Monoclinic InSb3STeSe4 from first principles

This crystal was derived from InSb3STe5 (Cm; itself made from Sb2Te3 by substitution) by replacing 80% of the Te by Se in an ordered pattern.

r2SCAN+D3(BJ): meta-GGA DFT (our DFT code), gave the structure
G0W0@HSE06: many-body GW (VASP), at the r2SCAN+D3(BJ) geometry
rVV10: plane-wave DFT (our DFT code), relaxed for itself

Computing times, on virtual CPUs of a shared Intel Xeon server
Method | k-points | One run
r2SCAN+D3(BJ) (our DFT code) | 5×3×5 | 3.1 min on 2 CPUs
rVV10 (our DFT code) | 5×3×5 | 3.7 min on 1 CPU
r2SCAN+D3(BJ)-ATM (our DFT code) | 5×3×5 | 3.2 min on 1 CPU
HSE06+D3(BJ) (VASP) | 3×2×3 | not given
G0W0@HSE06 (VASP) | 2×2×2 | not given
evGW@r2SCAN (VASP) | 2×2×2 | not given
One run is the wall time to compute the 10-atom cell from scratch, at fixed geometry with those k-points, plus any analysis of its bands, orbitals and charges, which differs between methods.

The G0W0@HSE06 gap is rough, as its basis and k-mesh aren't fully converged. Spin-orbit coupling is left out of the properties listed below, though the crystal holds Sb and Te. The formation energy's elemental references include the S8 molecule.

Property | r2SCAN+D3(BJ) | G0W0@HSE06 | rVV10
Band gap (eV) | 0.55 | 0.82 | 0.15
Formation energy (eV/atom) | −0.361 | n/a | −0.304
Volume per atom (Å³) | 27.80 | n/a | 28.67
Harmonic-mean electron mass (m_e) | 0.299 | n/a | n/a

In r2SCAN+D3(BJ) the gap is indirect. evGW@r2SCAN tends to overestimate gaps. The self-consistent evGW@r2SCAN in the program VASP gives a band gap of 0.74 eV. The machine-learned potential PET-OMAD-S+D3(BJ) disagrees on the volume per atom, giving 24.93 Å³.

At 0 K, r2SCAN+D3(BJ) finds no imaginary vibration at the zone centre.

The crystal is monoclinic (Cm). Its primitive cell in extended XYZ format, in Å:
10
Lattice="0 4.016 0 -0.8052 0 7.0675 9.7974 -2.008 -0.0143" pbc="T T T"
S 8.959 2.008 6.807
In 7.459 0 5.649
Sb 1.103 0 5.052
Sb 1.796 2.008 1.422
Sb 7.663 2.008 2.187
Se 6.091 2.008 4.297
Se 2.61 2.008 6.371
Se 3.077 0 2.684
Se -0.41 2.008 3.662
Te 6.211 0 0.668